Relaxed structures: Cu2ZnSnS4

In Cu2ZnSnS4, one S atom in 16 was replaced by O or Bi. All runs used one cell of 32 atoms, in which the atoms and the lattice relaxed.

Cu2ZnSnS4 (I-42m), relaxed in HSE03:
{"group": "I-42m", "cell": {"a": 5.436, "c": 10.958}, "sites": [["Cu", "4d", 0, 0.5, 0.25], ["S", "8i", 0.2452, 0.2452, 0.8696], ["Sn", "2b", 0, 0, 0.5], ["Zn", "2a", 0, 0, 0]]}

O substituting for S in Cu2ZnSnS4 (I-42m), 1 in 16, relaxed in r2SCAN:
32
Lattice="5.3613 -5.3613 0.0031 -5.3741 -5.3741 0 0.0033 5.3708 -10.7329" pbc="T T T"
Sn 2.681 -2.681 -10.709
Zn -0.021 0.021 -10.705
S -1.321 -4.053 -9.382
S -4.088 -1.286 -9.306
S 1.286 -1.286 -9.285
S -1.309 1.309 -9.225
Cu -0.035 -2.688 -8.059
Cu 2.688 0.035 -8.059
Cu -2.713 -0.016 -7.976
Cu 0.016 2.713 -7.976
S 1.313 -3.983 -6.743
S -1.414 -1.436 -6.729
S 3.983 -1.313 -6.743
S 1.436 1.414 -6.729
Zn 2.671 -2.671 -5.379
Sn -0.01 0.01 -5.38
Sn -0.108 -5.267 -5.219
Zn -2.549 -2.825 -5.172
O -1.328 -4.046 -4.146
S 1.369 -6.743 -3.918
S 3.972 -3.972 -3.93
S 1.371 -1.371 -3.94
Cu -2.604 -5.314 -2.81
Cu -0.061 -2.77 -2.81
Cu 0.003 -8.061 -2.664
Cu 2.687 -5.377 -2.664
S -1.299 -6.622 -1.467
S -4.004 -4.082 -1.476
S 1.248 -4.075 -1.467
S -1.292 -1.37 -1.476
Sn 2.643 -2.643 -0.061
Zn 0.01 -0.01 -0.072

O substituting for S in Cu2ZnSnS4 (I-42m), 1 in 16, relaxed in PBEsol:
32
Lattice="5.3354 -5.3354 0.0048 -5.343 -5.343 0 -0.001 5.344 -10.627" pbc="T T T"
Sn 2.665 -2.665 -10.602
Zn -0.025 0.025 -10.599
S -1.304 -4.039 -9.272
S -4.075 -1.268 -9.191
S 1.268 -1.268 -9.173
S -1.297 1.297 -9.109
Cu -0.033 -2.675 -7.979
Cu 2.675 0.033 -7.979
Cu -2.699 -0.013 -7.894
Cu 0.013 2.699 -7.894
S 1.314 -3.956 -6.695
S -1.418 -1.439 -6.685
S 3.956 -1.314 -6.695
S 1.439 1.418 -6.685
Zn 2.656 -2.656 -5.326
Sn -0.01 0.01 -5.331
Sn -0.109 -5.234 -5.15
Zn -2.545 -2.798 -5.118
O -1.339 -4.004 -4.06
S 1.377 -6.72 -3.854
S 3.943 -3.943 -3.871
S 1.37 -1.37 -3.882
Cu -2.578 -5.276 -2.798
Cu -0.067 -2.765 -2.798
Cu 0.006 -8.023 -2.629
Cu 2.68 -5.349 -2.629
S -1.28 -6.573 -1.477
S -3.983 -4.073 -1.484
S 1.23 -4.063 -1.477
S -1.27 -1.36 -1.484
Sn 2.63 -2.63 -0.064
Zn 0.013 -0.013 -0.072

O substituting for S in Cu2ZnSnS4 (I-42m), 1 in 16, relaxed in r2SCAN+rVV10:
32
Lattice="5.3404 -5.3404 0.0034 -5.3511 -5.3511 0 0.002 5.3492 -10.6766" pbc="T T T"
Sn 2.67 -2.67 -10.65
Zn -0.023 0.023 -10.648
S -1.313 -4.038 -9.339
S -4.075 -1.276 -9.252
S 1.277 -1.277 -9.231
S -1.303 1.303 -9.167
Cu -0.038 -2.679 -8.02
Cu 2.679 0.038 -8.02
Cu -2.703 -0.017 -7.929
Cu 0.017 2.703 -7.929
S 1.309 -3.963 -6.709
S -1.412 -1.436 -6.693
S 3.963 -1.309 -6.709
S 1.436 1.412 -6.693
Sn -0.009 0.009 -5.35
Zn 2.658 -2.658 -5.345
Sn -0.101 -5.25 -5.189
Zn -2.543 -2.808 -5.137
O -1.323 -4.028 -4.113
S 1.368 -6.719 -3.888
S 3.953 -3.953 -3.905
S 1.365 -1.365 -3.908
Cu -2.569 -5.269 -2.823
Cu -0.082 -2.783 -2.823
Cu 0.003 -8.032 -2.639
Cu 2.681 -5.354 -2.639
S -1.293 -6.586 -1.465
S -3.979 -4.072 -1.474
S 1.235 -4.058 -1.465
S -1.279 -1.372 -1.474
Sn 2.629 -2.629 -0.065
Zn 0.012 -0.012 -0.078

O substituting for S in Cu2ZnSnS4 (I-42m), 1 in 16, relaxed in HSE03:
32
Lattice="5.3815 -5.3815 0.0032 -5.406 -5.406 0 0.0091 5.3969 -10.8702" pbc="T T T"
Sn -2.687 2.687 -10.851
Zn -0.017 0.017 -10.842
S -1.343 -4.063 -9.516
S -4.094 -1.312 -9.454
S 1.31 -1.31 -9.431
S -1.325 1.325 -9.378
Cu -0.039 -2.694 -8.16
Cu 2.694 0.039 -8.16
Cu -2.729 -0.021 -8.085
Cu 0.021 2.729 -8.085
S 1.309 -4.008 -6.806
S -1.408 -1.425 -6.789
S 4.008 -1.309 -6.806
S 1.425 1.408 -6.789
Zn 2.685 -2.685 -5.445
Sn -0.008 0.008 -5.445
Sn -0.102 -5.304 -5.315
Zn -2.545 -2.861 -5.251
O -1.308 -4.098 -4.261
S 1.353 -6.759 -4
S 4.002 -4.002 -4.003
S 1.367 -1.367 -4.012
Cu -2.648 -5.349 -2.818
Cu -0.057 -2.758 -2.818
Cu -0.014 -8.086 -2.709
Cu 2.68 -5.392 -2.709
S -4.029 -4.081 -1.462
S -1.325 -1.377 -1.462
S -1.33 -6.673 -1.448
S 1.267 -4.076 -1.448
Sn 2.66 -2.66 -0.052
Zn 0.007 -0.007 -0.066

Bi substituting for S in Cu2ZnSnS4 (I-42m), 1 in 16, relaxed in r2SCAN:
32
Lattice="5.4699 -5.4699 -0.0103 -5.4 -5.4 0 -0.0246 5.4246 -11.0203" pbc="T T T"
Zn 0.033 -5.433 -10.91
Sn -2.618 -2.782 -10.943
S -4.062 -1.338 -9.579
S 1.341 -1.341 -9.614
S -1.304 1.304 -9.649
S -1.254 -4.146 -9.442
Cu -2.675 0.003 -8.334
Cu -0.003 2.675 -8.334
Cu 0.091 -2.723 -8.237
Cu 2.723 -0.091 -8.237
S -1.348 -1.366 -7.067
S 1.366 1.348 -7.067
S 1.499 -4.094 -7.045
S 4.094 -1.499 -7.045
Zn -2.783 -2.617 -5.684
Sn -0.003 -5.397 -5.565
Zn 2.796 -2.796 -5.6
Sn -0.019 0.019 -5.552
S 1.435 -6.835 -4.155
S 1.43 -1.43 -4.154
S 4.075 -4.075 -4.078
Bi -1.499 -3.901 -3.762
Cu 0.062 -8.116 -2.816
Cu 2.716 -5.462 -2.816
Cu -2.976 -5.68 -2.513
Cu 0.28 -2.424 -2.513
S -1.291 -6.804 -1.454
S 1.404 -4.109 -1.454
S -4.195 -4.071 -1.404
S -1.329 -1.205 -1.404
Zn 0.044 -5.444 -0.057
Sn -2.701 -2.699 -0.008

Bi substituting for S in Cu2ZnSnS4 (I-42m), 1 in 16, relaxed in PBEsol:
32
Lattice="5.4275 -5.4275 -0.012 -5.3672 -5.3672 0 -0.0181 5.3853 -10.9325" pbc="T T T"
Sn -2.594 -2.774 -10.864
Zn 0.028 -5.396 -10.822
S -4.041 -1.327 -9.49
S 1.324 -1.324 -9.519
S -1.278 1.278 -9.546
S -1.234 -4.134 -9.337
Cu -2.655 -0.006 -8.273
Cu 0.006 2.655 -8.273
Cu 0.094 -2.707 -8.178
Cu 2.707 -0.094 -8.178
S 1.495 -4.062 -7.006
S 4.062 -1.495 -7.006
S -1.344 -1.374 -7.032
S 1.374 1.344 -7.032
Zn -2.764 -2.603 -5.652
Zn 2.78 -2.78 -5.556
Sn -0.011 -5.356 -5.521
Sn -0.024 0.024 -5.506
S 1.434 -6.802 -4.105
S 1.433 -1.433 -4.12
S 4.03 -4.03 -4.018
Bi -1.497 -3.87 -3.69
Cu 0.052 -8.056 -2.797
Cu 2.689 -5.419 -2.797
Cu -2.991 -5.656 -2.473
Cu 0.289 -2.377 -2.473
S -1.281 -6.74 -1.473
S 1.373 -4.087 -1.473
S -4.191 -4.052 -1.415
S -1.316 -1.176 -1.415
Zn 0.038 -5.406 -0.059
Sn -2.681 -2.686 -0.01

Bi substituting for S in Cu2ZnSnS4 (I-42m), 1 in 16, relaxed in r2SCAN+rVV10:
32
Lattice="5.4452 -5.4452 -0.0108 -5.3735 -5.3735 0 -0.025 5.3985 -10.975" pbc="T T T"
Zn 0.034 -5.408 -10.861
Sn -2.599 -2.774 -10.898
S 1.332 -1.332 -9.576
S -1.295 1.295 -9.61
S -4.041 -1.332 -9.541
S -1.243 -4.131 -9.393
Cu -2.66 0.002 -8.303
Cu -0.002 2.66 -8.303
Cu 0.098 -2.708 -8.201
Cu 2.708 -0.098 -8.201
S 1.497 -4.077 -7.019
S 4.077 -1.497 -7.019
S -1.342 -1.363 -7.041
S 1.363 1.342 -7.041
Zn -2.767 -2.606 -5.662
Zn 2.786 -2.786 -5.577
Sn -0.008 -5.365 -5.541
Sn -0.021 0.021 -5.529
S 1.43 -6.804 -4.141
S 4.055 -4.055 -4.055
S 1.427 -1.427 -4.145
Bi -1.496 -3.878 -3.732
Cu 0.064 -8.074 -2.806
Cu 2.7 -5.438 -2.806
Cu -2.974 -5.658 -2.496
Cu 0.285 -2.399 -2.496
S -1.283 -6.77 -1.454
S 1.396 -4.09 -1.454
S -4.183 -4.051 -1.401
S -1.323 -1.191 -1.401
Zn 0.044 -5.418 -0.062
Sn -2.688 -2.686 -0.011
